Relaxed structures: V4C2PS

One point defect at a time was put into V4C2PS: S-on-C antisite; S vacancy; V vacancy (site 1 of 2). The perfect cell has 32 atoms. Its lattice was held, and the atoms relaxed.

A neutral S-on-C antisite in V4C2PS (P-6m2), 32-atom cell, relaxed in r2SCAN:
{"group": "P3m1", "cell": {"a": 6.182, "c": 10.743}, "sites": [["C", "1a", 0, 0, 0.7517], ["C", "3d", 0.0016, 0.5008, 0.2466], ["C", "3d", 0.0016, 0.5008, 0.7483], ["P", "1c", "2/3", "1/3", 0.9927], ["P", "3d", 0.1664, 0.3328, 0.9981], ["S", "1a", 0, 0, 0.2672], ["S", "1b", "1/3", "2/3", 0.5113], ["S", "3d", 0.3371, 0.1685, 0.5013], ["V", "1b", "1/3", "2/3", 0.1432], ["V", "1b", "1/3", "2/3", 0.845], ["V", "1c", "2/3", "1/3", 0.3455], ["V", "1c", "2/3", "1/3", 0.6564], ["V", "3d", 0.1632, 0.3265, 0.6558], ["V", "3d", 0.1922, 0.3844, 0.3533], ["V", "3d", 0.332, 0.166, 0.8466], ["V", "3d", 0.3571, 0.1786, 0.1457]]}

A neutral S-on-C antisite in V4C2PS (P-6m2), 32-atom cell, relaxed in PBEsol:
{"group": "P3m1", "cell": {"a": 6.104, "c": 10.74}, "sites": [["C", "1a", 0, 0, 0.7516], ["C", "3d", 0.0013, 0.5006, 0.7482], ["C", "3d", 0.0013, 0.5006, 0.2472], ["P", "1c", "2/3", "1/3", 0.993], ["P", "3d", 0.1665, 0.333, 0.9981], ["S", "1a", 0, 0, 0.2671], ["S", "1b", "1/3", "2/3", 0.5118], ["S", "3d", 0.3367, 0.1683, 0.501], ["V", "1b", "1/3", "2/3", 0.1451], ["V", "1b", "1/3", "2/3", 0.8442], ["V", "1c", "2/3", "1/3", 0.347], ["V", "1c", "2/3", "1/3", 0.6547], ["V", "3d", 0.1632, 0.3263, 0.654], ["V", "3d", 0.1908, 0.3815, 0.3543], ["V", "3d", 0.3322, 0.1661, 0.8457], ["V", "3d", 0.3555, 0.1777, 0.1466]]}

A neutral S vacancy in V4C2PS (P-6m2), 32-atom cell, relaxed in r2SCAN:
{"group": "P-6m2", "cell": {"a": 6.182, "c": 10.743}, "sites": [["C", "2i", "2/3", "1/3", 0.2503], ["C", "6n", 0.1648, 0.3296, 0.2544], ["P", "1c", "1/3", "2/3", 0], ["P", "3j", 0.3319, 0.1659, 0], ["S", "3k", 0.5012, 0.0024, 0.5], ["V", "2g", 0, 0, 0.156], ["V", "2h", "1/3", "2/3", 0.346], ["V", "6n", 0.0024, 0.5012, 0.1506], ["V", "6n", 0.345, 0.1725, 0.3465]]}

A neutral S vacancy in V4C2PS (P-6m2), 32-atom cell, relaxed in PBEsol:
{"group": "P-6m2", "cell": {"a": 6.104, "c": 10.74}, "sites": [["C", "2i", "2/3", "1/3", 0.2507], ["C", "6n", 0.165, 0.3299, 0.2543], ["P", "1c", "1/3", "2/3", 0], ["P", "3j", 0.3323, 0.1662, 0], ["S", "3k", 0.5014, 0.0027, 0.5], ["V", "2g", 0, 0, 0.1562], ["V", "2h", "1/3", "2/3", 0.3479], ["V", "6n", 0.002, 0.501, 0.1516], ["V", "6n", 0.3441, 0.172, 0.3479]]}

A neutral V vacancy (site 1 of 2) in V4C2PS (P-6m2), 32-atom cell, relaxed in r2SCAN:
{"group": "P3m1", "cell": {"a": 6.182, "c": 10.743}, "sites": [["C", "1c", "2/3", "1/3", 0.2546], ["C", "1c", "2/3", "1/3", 0.751], ["C", "3d", 0.1666, 0.3332, 0.2515], ["C", "3d", 0.1671, 0.3342, 0.7487], ["P", "1b", "1/3", "2/3", 0.0018], ["P", "3d", 0.3347, 0.1674, 0.0001], ["S", "1a", 0, 0, 0.4996], ["S", "3d", 0.0037, 0.5018, 0.5013], ["V", "1a", 0, 0, 0.146], ["V", "1a", 0, 0, 0.8442], ["V", "1b", "1/3", "2/3", 0.6518], ["V", "3d", 0.0001, 0.5, 0.8474], ["V", "3d", 0.011, 0.5055, 0.156], ["V", "3d", 0.3217, 0.1608, 0.3435], ["V", "3d", 0.342, 0.171, 0.653]]}

A neutral V vacancy (site 1 of 2) in V4C2PS (P-6m2), 32-atom cell, relaxed in PBEsol:
{"group": "P3m1", "cell": {"a": 6.104, "c": 10.74}, "sites": [["C", "1c", "2/3", "1/3", 0.2541], ["C", "1c", "2/3", "1/3", 0.7503], ["C", "3d", 0.1671, 0.3341, 0.7484], ["C", "3d", 0.168, 0.3359, 0.2532], ["P", "1b", "1/3", "2/3", 0.0015], ["P", "3d", 0.3347, 0.1674, 0.0004], ["S", "1a", 0, 0, 0.5002], ["S", "3d", 0.0056, 0.5028, 0.4996], ["V", "1a", 0, 0, 0.1477], ["V", "1a", 0, 0, 0.8443], ["V", "1b", "1/3", "2/3", 0.6507], ["V", "3d", 0.0003, 0.5001, 0.8467], ["V", "3d", 0.0093, 0.5047, 0.1566], ["V", "3d", 0.3232, 0.1616, 0.3453], ["V", "3d", 0.3408, 0.1704, 0.6514]]}
